Relaxed structures: Sn3N4

Films of Sn3N4 were cut with (0001) or (10-10) faces. Each has the bulk's composition, and bare surfaces. The in-plane lattice was held at the bulk's, and all atoms relaxed.

The (0001) surface of Sn3N4 (P63/m), 8.6 Å film, relaxed in PBE+D3 (SIESTA):
35
Lattice="8.9688 0 0 -4.4844 7.7672 0 0 0 19.8702" pbc="T T F"
N 4.484 2.589 5.99
N -1.112 2.601 6.29
N 2.788 5.504 6.29
N -1.676 7.429 6.29
Sn 6.2 1.532 6.622
Sn 2.711 1.632 6.622
Sn 4.542 4.604 6.622
Sn -0.296 3.131 8.123
Sn 1.921 5.945 8.123
Sn -1.625 6.458 8.123
N 5.697 0.213 8.178
N 1.82 2.727 8.178
N 5.936 4.827 8.178
N 0 5.178 8.337
Sn 6.14 1.31 9.935
Sn 2.549 1.795 9.935
N -0.954 2.239 9.935
N 4.484 2.589 9.935
Sn 4.765 4.662 9.935
N 3.022 5.822 9.935
N -2.069 7.474 9.935
N 0 5.178 11.533
N 5.697 0.213 11.692
N 1.82 2.727 11.692
Sn -0.296 3.131 11.747
N 5.936 4.827 11.692
Sn 1.921 5.945 11.747
Sn -1.625 6.458 11.747
Sn 6.2 1.532 13.248
Sn 2.711 1.632 13.248
Sn 4.542 4.604 13.248
N -1.112 2.601 13.58
N 2.788 5.504 13.58
N -1.676 7.429 13.58
N 4.484 2.589 13.881

The (10-10) surface of Sn3N4 (P63/m), 7.6 Å film, relaxed in r2SCAN (VASP):
14
Lattice="8.8565 0 0 0 3.4394 0 0 0 20.4653" pbc="T T F"
N 2.414 1.12 6.336
Sn 2.743 2.84 7.218
N 4.41 2.84 8.607
Sn 6.366 2.84 8.921
N 1.622 2.84 9.17
N 7.487 1.12 9.308
Sn 0.839 1.12 9.955
Sn 3.589 2.84 10.51
N 5.797 2.84 11.157
N 2.806 1.12 11.295
Sn 6.918 1.12 11.544
N 0.018 1.12 11.859
Sn 1.685 1.12 13.247
N 2.015 2.84 14.129

The (10-10) surface of Sn3N4 (P63/m), 7.6 Å film, relaxed in PBE+D3 (SIESTA):
14
Lattice="8.9688 0 0 0 3.4938 0 0 0 20.4653" pbc="T T F"
N 2.436 1.138 6.168
Sn 2.768 2.885 7.131
N 4.458 2.885 8.559
Sn 6.456 2.885 8.885
N 1.671 2.885 9.138
N 7.607 1.138 9.313
Sn 0.857 1.138 9.969
Sn 3.627 2.885 10.496
N 5.846 2.885 11.153
N 2.814 1.138 11.327
Sn 6.997 1.138 11.58
N 0.026 1.138 11.906
Sn 1.716 1.138 13.335
N 2.049 2.885 14.297
